Relaxed structures from a DFT study of P on N's site in BN (P63/mmc)

They can include metastable forms and reference structures, such as a clean host or a free molecule. Learned potentials proposed many of the starting structures, and made any amorphous part.

A periodic cell (B100N99P, charge -1, atomic moments summing to 0.4 μB), relaxed in r2SCAN+rVV10:
200
Lattice="12.5026 0 0 6.2513 10.8276 0 0 0 13.0573" pbc="T T T"
N 1.25 0.721 1.613
N 3.751 0.721 1.601
N 6.251 0.721 1.591
N 8.751 0.721 1.597
N 11.252 0.721 1.611
B 2.498 1.443 1.614
B 5 1.443 1.597
B 7.502 1.443 1.595
B 10.004 1.443 1.61
B 12.502 1.443 1.629
N 2.501 2.887 1.605
N 5.001 2.887 1.596
N 7.501 2.887 1.595
N 10.002 2.887 1.603
N 12.502 2.888 1.614
B 3.749 3.608 1.6
B 6.251 3.608 1.596
B 8.753 3.608 1.599
B 11.254 3.607 1.612
B 13.751 3.607 1.613
N 3.75 5.053 1.594
N 6.251 5.053 1.593
N 8.752 5.053 1.594
N 11.252 5.053 1.6
N 13.752 5.053 1.6
B 5 5.774 1.595
B 7.502 5.774 1.594
B 10.003 5.774 1.596
B 12.502 5.774 1.598
B 15.002 5.774 1.596
N 5.001 7.218 1.592
N 7.502 7.218 1.592
N 10.002 7.218 1.591
N 12.502 7.219 1.591
N 15.002 7.218 1.59
B 6.251 7.942 1.597
B 8.752 7.941 1.595
B 11.252 7.94 1.592
B 13.752 7.94 1.591
B 16.253 7.941 1.594
N 6.251 9.383 1.601
N 8.752 9.383 1.599
N 11.252 9.383 1.591
N 13.752 9.383 1.589
N 16.253 9.383 1.596
B 7.501 10.107 1.611
B 10.002 10.106 1.598
B 12.502 10.105 1.591
B 15.003 10.106 1.595
B 17.504 10.107 1.61
B 3.767 0.726 4.783
B 6.253 0.725 4.814
B 8.739 0.726 4.77
N 2.531 1.45 4.795
N 5.011 1.449 4.802
N 7.494 1.449 4.796
N 9.973 1.45 4.782
B 2.51 2.895 4.81
B 5.006 2.892 4.819
B 7.5 2.893 4.818
B 9.996 2.895 4.805
N 3.761 3.616 4.807
N 6.253 3.614 4.841
N 8.745 3.617 4.807
N 11.236 3.637 4.792
N 13.772 3.636 4.793
B 3.756 5.056 4.811
B 6.253 5.055 4.843
B 8.749 5.057 4.818
B 11.245 5.068 4.778
B 13.763 5.067 4.773
N 5.005 5.776 4.83
N 7.501 5.776 4.838
N 9.996 5.784 4.797
N 12.504 5.785 4.796
N 15.012 5.784 4.787
B 5.003 7.217 4.806
B 7.502 7.216 4.814
B 10.004 7.221 4.814
B 12.504 7.222 4.824
B 15.005 7.221 4.8
N 6.253 7.932 4.798
N 8.756 7.934 4.798
N 11.254 7.943 4.834
N 13.754 7.943 4.822
N 16.253 7.934 4.78
B 6.253 9.377 4.801
B 8.759 9.373 4.78
B 11.255 9.386 4.83
B 13.754 9.386 4.819
B 16.25 9.373 4.763
N 7.515 10.08 4.792
N 10.01 10.105 4.803
N 12.504 10.108 4.832
N 14.999 10.105 4.784
N 17.493 10.081 4.78
B 1.339 0.673 5.059
B 11.166 0.674 5.051
B 12.503 2.991 5.06
P 12.501 1.444 6.067
N 6.252 0.72 8.144
B 6.252 3.606 8.131
N 6.252 5.052 8.12
N 8.754 5.05 8.149
B 5 5.774 8.134
B 7.503 5.774 8.13
N 7.502 7.219 8.149
N 10.003 7.217 8.145
B 11.253 7.939 8.148
B 12.503 10.104 8.147
N 3.757 0.718 8.245
N 8.746 0.718 8.25
B 5 1.44 8.171
B 7.503 1.44 8.173
B 12.502 1.443 8.218
N 5 2.885 8.151
N 7.504 2.885 8.15
B 3.742 3.603 8.184
B 8.761 3.603 8.181
N 3.75 5.051 8.158
B 10.005 5.773 8.173
B 12.503 5.775 8.221
B 15.002 5.773 8.183
N 5.002 7.219 8.156
N 12.503 7.219 8.157
N 15.003 7.218 8.155
B 6.252 7.949 8.183
B 8.753 7.941 8.171
B 13.753 7.939 8.153
B 16.253 7.941 8.182
N 8.758 9.379 8.245
N 11.255 9.382 8.151
N 13.752 9.382 8.156
B 10.004 10.103 8.212
B 15.002 10.103 8.22
B 2.498 1.431 8.346
B 10.005 1.431 8.348
N 2.497 2.884 8.279
N 10.007 2.884 8.276
B 11.264 3.612 8.348
N 11.252 5.058 8.251
N 13.754 5.059 8.257
N 6.252 9.388 8.277
N 16.248 9.379 8.254
B 7.511 10.112 8.345
B 17.495 10.112 8.349
B 13.742 3.611 8.351
N 1.274 0.707 8.481
N 11.229 0.707 8.484
N 12.503 2.913 8.485
B 3.752 0.725 11.439
B 6.254 0.725 11.418
B 8.757 0.726 11.443
N 5.004 1.447 11.426
N 7.505 1.446 11.427
B 5.004 2.891 11.427
B 7.505 2.89 11.425
N 3.754 3.612 11.444
N 6.254 3.612 11.417
N 8.755 3.612 11.439
B 3.754 5.055 11.433
B 6.255 5.056 11.416
B 8.755 5.054 11.426
B 11.256 5.053 11.446
N 5.005 5.777 11.423
N 7.505 5.777 11.417
N 10.006 5.776 11.43
N 12.506 5.777 11.443
N 15.007 5.777 11.438
B 5.005 7.221 11.431
B 7.505 7.221 11.425
B 10.005 7.22 11.419
B 12.507 7.22 11.421
B 15.008 7.221 11.428
N 6.255 7.942 11.441
N 8.755 7.942 11.425
N 11.256 7.942 11.412
N 13.757 7.943 11.419
N 16.257 7.943 11.436
B 8.753 9.387 11.438
B 11.255 9.386 11.413
B 13.757 9.387 11.419
B 16.259 9.388 11.449
N 10.005 10.108 11.43
N 12.506 10.108 11.411
N 15.007 10.108 11.439
B 1.252 0.725 11.471
B 11.258 0.725 11.473
N 2.505 1.446 11.473
N 10.005 1.447 11.476
N 12.506 1.446 11.501
B 2.503 2.889 11.465
B 10.006 2.889 11.464
B 12.506 2.887 11.475
N 11.255 3.611 11.478
N 13.757 3.612 11.479
B 13.757 5.053 11.452
B 6.255 9.387 11.463
N 7.505 10.107 11.473
N 17.507 10.107 11.476

A periodic cell (B100N99P, charge +1, atomic moments summing to 0.6 μB), relaxed in r2SCAN+rVV10:
200
Lattice="12.5026 0 0 6.2513 10.8276 0 0 0 13.0573" pbc="T T T"
N 3.751 0.721 1.629
N 6.251 0.721 1.603
N 8.752 0.721 1.622
B 2.501 1.442 1.64
B 5.001 1.443 1.613
B 7.501 1.443 1.609
B 10.002 1.443 1.639
N 2.5 2.887 1.648
N 5 2.886 1.62
N 7.501 2.887 1.618
N 10.002 2.887 1.646
B 3.751 3.609 1.622
B 6.251 3.608 1.612
B 8.751 3.609 1.623
B 11.252 3.609 1.638
B 13.752 3.609 1.642
N 3.75 5.052 1.613
N 6.251 5.052 1.614
N 8.752 5.052 1.62
N 11.252 5.052 1.626
N 13.752 5.052 1.623
B 5.001 5.774 1.607
B 7.501 5.774 1.612
B 10.001 5.775 1.612
B 12.502 5.775 1.609
B 15.003 5.774 1.606
N 5.001 7.218 1.61
N 7.502 7.218 1.618
N 10.002 7.218 1.605
N 12.502 7.218 1.594
N 15.003 7.218 1.596
B 6.251 7.939 1.619
B 8.752 7.939 1.612
B 11.252 7.94 1.594
B 13.752 7.94 1.588
B 16.253 7.939 1.603
N 6.251 9.383 1.644
N 8.752 9.383 1.629
N 11.252 9.383 1.598
N 13.753 9.383 1.592
N 16.253 9.383 1.618
B 7.502 10.105 1.641
B 10.002 10.105 1.614
B 12.502 10.105 1.593
B 15.002 10.105 1.605
B 17.503 10.105 1.638
N 1.25 0.721 1.661
N 11.252 0.721 1.656
B 12.502 1.443 1.659
N 12.502 2.887 1.66
B 3.796 0.716 4.799
B 6.253 0.721 4.79
B 8.715 0.715 4.793
N 7.489 1.446 4.794
N 5.018 1.45 4.795
B 5.011 2.893 4.829
B 7.499 2.888 4.831
N 3.757 3.616 4.848
N 6.256 3.612 4.85
B 3.76 5.062 4.822
B 8.753 5.061 4.831
B 11.243 5.095 4.798
B 13.769 5.095 4.798
N 5.009 5.774 4.84
N 7.505 5.776 4.848
N 9.997 5.79 4.794
N 12.506 5.791 4.79
N 15.016 5.788 4.793
B 5.001 7.212 4.819
B 7.505 7.214 4.827
B 10.008 7.224 4.79
B 12.506 7.231 4.789
B 15.004 7.222 4.778
N 6.252 7.937 4.844
N 8.758 7.928 4.794
N 11.256 7.943 4.799
N 13.755 7.943 4.788
N 16.251 7.929 4.787
B 8.783 9.354 4.799
B 11.263 9.382 4.795
B 13.747 9.381 4.785
B 16.229 9.355 4.791
N 10.016 10.102 4.792
N 12.505 10.107 4.798
N 14.994 10.1 4.783
N 2.555 1.441 4.904
N 9.954 1.441 4.901
B 2.52 2.899 4.903
B 9.989 2.899 4.903
N 8.75 3.614 4.851
N 11.233 3.658 4.905
N 13.778 3.658 4.905
B 6.258 5.054 4.853
B 6.255 9.367 4.9
N 7.534 10.065 4.903
N 17.477 10.065 4.901
B 1.428 0.623 5.151
B 11.081 0.623 5.151
B 12.506 3.09 5.151
P 12.507 1.445 5.952
N 6.251 5.053 8.133
B 5.001 5.774 8.145
B 7.501 5.774 8.149
N 12.503 7.218 8.148
N 15.004 7.218 8.145
B 13.754 7.94 8.148
N 11.252 9.384 8.15
N 13.753 9.384 8.147
N 3.752 0.721 8.239
N 6.252 0.722 8.15
N 8.751 0.721 8.236
B 5.003 1.444 8.183
B 7.5 1.444 8.184
N 5 2.887 8.164
N 7.503 2.887 8.166
B 3.753 3.61 8.202
B 6.252 3.609 8.15
B 8.75 3.61 8.207
N 3.75 5.051 8.159
N 8.752 5.052 8.165
N 11.252 5.053 8.237
N 13.753 5.053 8.231
B 10.001 5.776 8.184
B 12.503 5.777 8.214
B 15.005 5.776 8.178
N 5.002 7.219 8.159
N 7.501 7.219 8.162
N 10.002 7.218 8.151
B 6.251 7.938 8.201
B 8.752 7.938 8.182
B 11.252 7.94 8.151
B 16.253 7.938 8.178
N 8.752 9.383 8.237
N 16.253 9.383 8.232
B 10.005 10.104 8.215
B 12.503 10.106 8.15
B 15 10.104 8.213
B 2.511 1.443 8.339
B 9.992 1.443 8.341
N 2.499 2.886 8.29
N 10.004 2.886 8.294
B 11.246 3.618 8.338
B 13.759 3.618 8.335
N 6.251 9.386 8.289
B 7.506 10.095 8.338
B 17.498 10.096 8.338
N 1.259 0.716 8.435
N 11.244 0.716 8.44
N 12.503 2.897 8.431
B 12.502 1.442 8.452
B 6.251 0.721 11.442
N 5.001 1.443 11.447
N 7.501 1.443 11.447
B 5.001 2.887 11.448
B 7.501 2.887 11.449
N 6.251 3.609 11.437
B 3.751 5.053 11.447
B 6.251 5.053 11.438
B 8.752 5.053 11.45
N 5.001 5.774 11.434
N 7.501 5.774 11.437
N 10.002 5.774 11.448
N 15.003 5.774 11.444
B 5.001 7.218 11.446
B 7.502 7.218 11.448
B 10.002 7.218 11.442
B 12.502 7.219 11.436
B 15.003 7.218 11.439
N 8.752 7.94 11.448
N 11.252 7.94 11.43
N 13.753 7.94 11.428
N 16.253 7.94 11.443
B 11.253 9.383 11.437
B 13.752 9.383 11.435
N 12.502 10.105 11.43
B 1.252 0.721 11.497
B 3.752 0.721 11.466
B 8.751 0.721 11.465
B 11.25 0.721 11.496
N 2.501 1.443 11.486
N 10.001 1.444 11.486
N 12.503 1.443 11.496
B 2.502 2.888 11.482
B 10.001 2.888 11.483
B 12.503 2.889 11.497
N 3.751 3.609 11.455
N 8.752 3.609 11.458
N 11.252 3.609 11.486
N 13.753 3.609 11.485
B 11.252 5.054 11.465
B 13.753 5.054 11.463
N 12.502 5.774 11.451
N 6.251 7.94 11.455
B 6.251 9.383 11.481
B 8.753 9.383 11.466
B 16.253 9.383 11.463
N 7.502 10.105 11.486
N 10.002 10.105 11.453
N 15.003 10.105 11.451
N 17.503 10.105 11.484

A periodic cell (B48N47P), relaxed in HSE06:
96
Lattice="3.7508 -6.4965 6.5286 -7.5016 0 6.5286 -5.001 -8.662 0" pbc="T T T"
B -3.75 -9.384 1.596
N -6.252 -7.94 1.571
N -3.75 -7.94 1.587
B -5.001 -7.218 1.574
B -2.499 -7.219 1.617
N -5.001 -5.775 1.581
N -2.498 -5.776 1.6
B -3.75 -5.054 1.585
B -1.247 -5.055 1.63
N -3.751 -3.61 1.583
N -1.248 -3.611 1.592
B -2.5 -2.888 1.576
B 0.002 -2.888 1.61
N -2.502 -1.444 1.569
N 0.001 -1.445 1.582
B -1.25 -0.721 1.57
B -7.52 -10.119 4.709
N -6.274 -9.417 4.727
N -7.557 -7.216 4.748
N -3.732 -5.011 4.748
B -3.745 -3.582 4.723
N -2.498 -2.885 4.72
N -4.997 -11.552 4.803
N -2.486 -11.569 4.848
B -4.996 -10.114 4.775
B -2.469 -10.138 4.794
N -8.765 -9.383 4.759
N -3.713 -9.429 4.767
N -1.229 -9.393 4.835
B -8.792 -7.94 4.761
B -1.205 -7.947 4.815
N -2.439 -7.221 4.783
B -7.514 -5.765 4.799
B -2.489 -5.769 4.795
N -1.243 -5.051 4.821
N -6.279 -5 4.765
B -6.27 -3.569 4.786
B -1.248 -3.608 4.779
N -5.005 -2.872 4.776
B -5.009 -1.436 4.814
B -3.746 -12.273 4.858
B -6.389 -8.013 4.947
N 0.024 -7.215 4.888
B 0.008 -5.773 4.88
N 1.251 -5.048 4.917
B -3.607 -8.021 4.971
B -5.006 -5.617 4.961
P -5.002 -7.22 5.807
B -3.752 -13.714 8.112
N -3.753 -12.269 8.129
B -2.501 -11.549 8.139
N -10.001 -10.106 8.149
B -0.002 -7.218 8.126
N -0.003 -5.774 8.121
N -6.253 -12.271 8.159
B -7.502 -11.549 8.188
B -5.002 -11.547 8.17
N -7.501 -10.105 8.211
N -5.001 -10.103 8.25
N -2.501 -10.105 8.186
B -8.751 -9.384 8.188
B -1.251 -9.384 8.159
N -8.75 -7.941 8.199
N -1.252 -7.94 8.177
N -7.498 -5.777 8.248
N -2.503 -5.776 8.247
B -1.253 -5.053 8.166
N -6.25 -3.61 8.2
N -3.751 -3.61 8.213
B -5 -2.887 8.19
B -6.253 -9.383 8.307
B -3.748 -9.383 8.296
B -7.5 -7.221 8.303
B -2.5 -7.221 8.292
B -6.248 -5.052 8.304
B -3.752 -5.052 8.307
N -6.258 -7.945 8.435
N -3.742 -7.945 8.427
B -5 -7.219 8.419
N -5.001 -5.766 8.436
B -7.513 -14.436 11.427
N -6.273 -13.712 11.368
B -8.742 -12.281 11.425
B -6.255 -12.271 11.393
N -7.497 -11.551 11.423
N -5.007 -11.544 11.377
B -7.489 -10.11 11.418
B -5.001 -10.1 11.416
N -3.763 -9.362 11.403
B -3.753 -7.926 11.445
N -2.503 -7.212 11.426
N -8.755 -13.717 11.464
N -6.245 -9.382 11.451
B -6.237 -7.939 11.456
N -4.997 -7.21 11.489
B -5.004 -5.771 11.47

A periodic cell (B48N47P, charge -1, net moment 1 μB), relaxed in HSE06:
96
Lattice="3.7508 -6.4965 6.5286 -7.5016 0 6.5286 -5.001 -8.662 0" pbc="T T T"
B -3.752 -9.382 1.601
N -6.254 -7.939 1.572
N -3.752 -7.94 1.585
B -5.002 -7.219 1.588
B -2.501 -7.221 1.623
N -4.999 -5.776 1.583
N -2.497 -5.777 1.595
B -3.748 -5.056 1.59
B -1.241 -5.059 1.621
N -3.747 -3.612 1.59
N -1.247 -3.612 1.591
B -2.497 -2.89 1.581
B 0.002 -2.885 1.614
N -2.499 -1.445 1.576
N -0.001 -1.442 1.581
B -1.25 -0.72 1.575
B -7.506 -10.114 4.741
N -2.495 -2.887 4.737
N -4.994 -11.557 4.809
N -2.49 -11.562 4.844
B -4.997 -10.114 4.804
B -2.485 -10.124 4.81
N -8.756 -9.381 4.783
N -6.261 -9.409 4.772
N -3.728 -9.419 4.806
N -1.238 -9.387 4.844
B -8.774 -7.934 4.785
B -1.223 -7.938 4.823
N -7.541 -7.21 4.791
N -2.457 -7.214 4.815
B -7.513 -5.764 4.826
B -2.489 -5.77 4.817
N -6.275 -5.016 4.807
N -3.73 -5.024 4.789
N -1.239 -5.048 4.82
B -6.264 -3.586 4.801
B -3.745 -3.595 4.752
B -1.244 -3.609 4.788
N -5.003 -2.875 4.795
B -5.002 -1.437 4.821
B -3.746 -12.275 4.851
N 0.018 -7.213 4.871
B 0.007 -5.772 4.866
N 1.253 -5.051 4.897
B -6.349 -7.991 5.027
B -3.647 -7.997 5.044
B -5.003 -5.658 5.04
P -5.004 -7.218 6.014
B -3.753 -13.713 8.114
N -3.752 -12.27 8.126
B -2.498 -11.551 8.148
B -5.002 -7.219 8.128
B 0 -7.22 8.135
N -0.003 -5.775 8.123
N -6.252 -12.271 8.155
B -7.503 -11.548 8.196
B -5.002 -11.542 8.162
N -10.005 -10.104 8.156
N -7.507 -10.109 8.224
N -5.001 -10.102 8.23
N -2.494 -10.111 8.201
B -8.754 -9.384 8.2
B -1.246 -9.387 8.173
N -8.759 -7.943 8.211
N -1.243 -7.944 8.194
N -7.496 -5.778 8.224
N -2.504 -5.777 8.226
B -1.258 -5.055 8.158
N -6.253 -3.601 8.207
N -3.751 -3.603 8.224
B -5.001 -2.885 8.198
B -6.259 -9.377 8.296
B -3.741 -9.378 8.287
B -7.5 -7.23 8.292
B -2.501 -7.229 8.283
B -6.24 -5.048 8.289
B -3.761 -5.049 8.294
N -6.274 -7.954 8.403
N -3.727 -7.954 8.395
N -5.001 -5.748 8.401
B -7.507 -14.435 11.411
N -8.751 -13.715 11.441
N -6.266 -13.708 11.367
B -8.747 -12.276 11.411
B -6.255 -12.265 11.389
N -7.502 -11.547 11.414
N -5.011 -11.539 11.377
B -7.496 -10.104 11.408
B -5.004 -10.098 11.402
N -6.249 -9.379 11.431
N -3.759 -9.368 11.389
B -6.24 -7.935 11.42
B -3.754 -7.929 11.411
N -2.5 -7.213 11.41
B -5 -5.772 11.435
N -4.997 -7.21 11.458

A periodic cell (B48N47P, charge -2), relaxed in HSE06:
96
Lattice="3.7508 -6.4965 6.5286 -7.5016 0 6.5286 -5.001 -8.662 0" pbc="T T T"
B -3.752 -9.38 1.594
N -6.257 -7.939 1.567
N -3.752 -7.941 1.575
B -5.002 -7.219 1.611
B -2.502 -7.222 1.618
N -4.998 -5.775 1.575
N -2.496 -5.777 1.583
B -3.748 -5.057 1.586
B -1.239 -5.061 1.616
N -3.746 -3.612 1.583
N -1.247 -3.612 1.584
B -2.497 -2.89 1.576
B 0.002 -2.884 1.608
N -2.499 -1.445 1.571
N -0.002 -1.441 1.571
B -1.251 -0.718 1.573
B -7.476 -10.114 4.742
N -6.235 -9.41 4.736
N -2.479 -2.896 4.743
N -4.981 -11.568 4.802
N -2.484 -11.564 4.846
B -4.984 -10.119 4.772
B -2.493 -10.117 4.808
N -8.737 -9.388 4.792
N -3.731 -9.415 4.773
B -8.737 -7.936 4.782
B -1.235 -7.936 4.822
N -7.51 -7.211 4.751
N -2.464 -7.215 4.782
B -7.498 -5.774 4.789
B -2.479 -5.779 4.787
N -1.223 -5.056 4.815
N -6.26 -5.041 4.77
N -3.719 -5.048 4.754
B -6.246 -3.616 4.799
B -3.729 -3.622 4.753
B -1.229 -3.619 4.787
N -4.986 -2.891 4.805
B -4.98 -1.451 4.832
B -3.736 -12.283 4.852
N -1.236 -9.388 4.85
N 0.021 -7.22 4.876
B 0.018 -5.779 4.868
N 1.27 -5.062 4.903
B -6.251 -7.952 4.96
B -3.72 -7.958 4.984
B -4.99 -5.76 4.976
P -4.992 -7.223 6.111
B -3.754 -13.713 8.112
N -3.752 -12.269 8.115
B -2.496 -11.55 8.145
N -10.005 -10.104 8.145
B -5.002 -7.22 8.094
B 0 -7.22 8.136
N -0.004 -5.776 8.12
N -6.252 -12.27 8.152
B -7.505 -11.547 8.195
B -5.001 -11.539 8.159
N -7.508 -10.11 8.227
N -5.001 -10.101 8.237
N -2.492 -10.112 8.203
B -8.754 -9.384 8.196
B -1.246 -9.386 8.175
N -8.761 -7.945 8.208
N -1.241 -7.944 8.202
N -7.496 -5.779 8.227
N -2.505 -5.777 8.236
B -1.26 -5.056 8.159
N -6.253 -3.599 8.206
N -3.751 -3.601 8.226
B -5.002 -2.884 8.194
B -6.262 -9.373 8.309
B -3.738 -9.374 8.301
B -7.499 -7.234 8.302
B -2.504 -7.233 8.3
B -6.237 -5.048 8.298
B -3.767 -5.049 8.306
N -6.281 -7.958 8.436
N -3.72 -7.957 8.433
N -5.002 -5.74 8.43
B -7.487 -14.443 11.417
N -8.736 -13.722 11.445
N -6.244 -13.716 11.37
B -8.739 -12.279 11.415
B -6.243 -12.272 11.388
N -7.493 -11.552 11.416
N -5.004 -11.545 11.366
B -7.495 -10.106 11.413
B -4.994 -10.107 11.4
N -6.242 -9.386 11.435
N -3.745 -9.384 11.392
B -6.236 -7.942 11.42
B -3.737 -7.944 11.411
N -2.483 -7.223 11.418
B -4.985 -5.784 11.437
N -4.985 -7.224 11.459

A periodic cell (B48N47P, charge +1, net moment 1 μB), relaxed in HSE06:
96
Lattice="3.7508 -6.4965 6.5286 -7.5016 0 6.5286 -5.001 -8.662 0" pbc="T T T"
B -3.751 -9.383 1.603
N -6.251 -7.94 1.588
N -3.752 -7.94 1.603
B -5.001 -7.219 1.59
B -2.504 -7.218 1.621
N -5.001 -5.776 1.599
N -2.501 -5.775 1.61
B -3.752 -5.054 1.595
B -1.254 -5.051 1.624
N -3.751 -3.61 1.59
N -1.25 -3.61 1.595
B -2.501 -2.887 1.582
B -0.001 -2.885 1.61
N -2.5 -1.444 1.578
N 0 -1.443 1.595
B -1.25 -0.721 1.582
B -7.53 -10.124 4.745
N -2.497 -2.885 4.73
B -3.743 -12.275 4.846
N -4.997 -11.551 4.826
N -2.484 -11.572 4.831
B -2.457 -10.147 4.816
N -8.767 -9.382 4.761
N -6.279 -9.423 4.845
N -1.226 -9.394 4.825
B -1.19 -7.952 4.827
B -8.807 -7.943 4.793
N 0.03 -7.215 4.847
N -1.243 -5.051 4.837
B -6.273 -3.554 4.812
B -3.745 -3.571 4.76
B -1.247 -3.608 4.796
N -5.006 -2.87 4.776
B -5.014 -1.433 4.787
B -4.996 -10.122 4.862
N -3.708 -9.436 4.875
N -7.567 -7.218 4.879
N -2.43 -7.223 4.887
B -7.521 -5.76 4.899
B -2.482 -5.766 4.88
B 0.012 -5.773 4.857
N -6.281 -4.99 4.896
N -3.729 -5.003 4.869
N 1.252 -5.048 4.873
B -3.55 -8.054 5.096
B -6.445 -8.045 5.088
B -5.006 -5.55 5.108
P -4.997 -7.225 5.831
B -3.749 -13.716 8.119
N -6.251 -12.271 8.142
N -3.751 -12.272 8.136
B -2.499 -11.553 8.142
N -10.002 -10.106 8.147
B -1.248 -9.386 8.15
B 0.003 -7.218 8.124
N 0 -5.775 8.122
B -1.247 -5.052 8.149
B -5 -11.553 8.156
B -7.5 -11.55 8.165
N -7.502 -10.106 8.179
N -5.001 -10.106 8.205
N -2.499 -10.108 8.172
B -8.753 -9.385 8.173
B -6.254 -9.394 8.238
B -3.746 -9.395 8.233
N -8.754 -7.94 8.185
N -1.249 -7.941 8.156
B -7.512 -7.216 8.243
B -2.489 -7.216 8.226
N -7.502 -5.775 8.211
N -2.501 -5.775 8.197
B -6.257 -5.044 8.244
B -3.744 -5.045 8.24
N -6.252 -3.608 8.179
N -3.75 -3.608 8.181
B -5.001 -2.885 8.172
N -6.258 -7.944 8.299
N -3.744 -7.944 8.29
B -5 -7.217 8.313
N -5.001 -5.767 8.308
N -6.278 -13.71 11.349
B -7.518 -14.435 11.377
N -8.756 -13.717 11.407
B -8.739 -12.283 11.387
B -6.257 -12.27 11.381
N -7.497 -11.551 11.389
N -5.005 -11.544 11.393
B -7.484 -10.112 11.383
B -5.002 -10.097 11.392
N -6.243 -9.381 11.398
N -3.766 -9.357 11.366
B -6.233 -7.939 11.395
B -3.754 -7.921 11.382
N -4.997 -7.208 11.403
N -2.505 -7.211 11.367
B -5.003 -5.769 11.408

A periodic cell (B48N47P, charge +2), relaxed in HSE06:
96
Lattice="3.7508 -6.4965 6.5286 -7.5016 0 6.5286 -5.001 -8.662 0" pbc="T T T"
B -5.003 -7.21 1.539
N -5.002 -5.763 1.541
B -3.743 -9.409 1.626
N -6.258 -7.943 1.598
N -3.746 -7.942 1.615
B -2.475 -7.211 1.611
N -2.5 -5.775 1.605
B -1.239 -5.052 1.63
B -3.735 -5.037 1.574
N -3.749 -3.608 1.606
N -1.25 -3.611 1.641
B -2.497 -2.89 1.625
B 0.004 -2.9 1.643
N -2.5 -1.446 1.63
N 0.001 -1.445 1.628
B -1.255 -0.746 1.612
P -4.998 -7.232 3.808
B -5.003 -5.533 4.517
B -6.458 -8.061 4.557
B -3.54 -8.065 4.565
B -4.998 -10.127 4.843
N -6.283 -9.427 4.833
N -3.709 -9.437 4.815
N -7.562 -7.223 4.79
N -2.436 -7.229 4.804
B -7.524 -5.761 4.795
B -2.482 -5.769 4.824
N -6.277 -4.998 4.765
N -3.732 -5.005 4.799
B -3.746 -12.279 4.948
N -5 -11.55 4.934
B -2.457 -10.149 4.941
B -1.191 -7.956 4.935
B 0.008 -5.777 4.942
N -1.25 -5.055 4.925
B -6.274 -3.56 4.933
N -2.488 -11.573 4.972
B -7.535 -10.129 4.991
N -8.768 -9.384 5.001
N -1.229 -9.396 4.954
B -8.804 -7.946 4.951
N 0.026 -7.217 4.959
N 1.249 -5.052 4.957
B -3.749 -3.572 4.976
B -1.25 -3.612 4.963
N -5.009 -2.874 4.986
N -2.5 -2.89 5.028
B -5.017 -1.435 5
B -3.777 -13.707 8.131
N -3.752 -12.271 8.126
B -2.517 -11.531 8.097
N -2.501 -10.102 8.124
B -3.755 -9.378 8.149
B -1.25 -9.38 8.139
N -6.252 -12.273 8.187
B -7.504 -11.551 8.197
B -5.011 -11.544 8.159
N -10.001 -10.109 8.181
N -7.502 -10.106 8.189
N -5.001 -10.105 8.158
B -8.747 -9.389 8.179
B -6.252 -9.382 8.177
N -8.749 -7.942 8.161
N -6.25 -7.94 8.169
N -3.75 -7.94 8.163
N -1.25 -7.941 8.163
B -7.493 -7.219 8.167
B -5 -7.218 8.177
B -2.503 -7.217 8.173
B -0.004 -7.221 8.161
N -7.5 -5.776 8.169
N -5.001 -5.777 8.187
N -2.502 -5.776 8.184
N -0.002 -5.776 8.161
B -6.246 -5.056 8.186
B -3.752 -5.056 8.193
B -1.258 -5.053 8.178
N -6.25 -3.611 8.19
N -3.75 -3.612 8.2
B -4.996 -2.896 8.192
N -5.002 -11.548 11.428
B -7.516 -14.439 11.519
N -8.758 -13.719 11.547
N -6.275 -13.713 11.51
B -8.741 -12.281 11.506
B -6.256 -12.272 11.469
N -7.496 -11.554 11.487
B -7.483 -10.114 11.477
B -5.002 -10.099 11.457
N -6.243 -9.384 11.47
N -3.764 -9.363 11.488
B -6.235 -7.942 11.481
B -3.758 -7.926 11.497
N -5 -7.211 11.491
N -2.508 -7.213 11.519
B -5.007 -5.775 11.499
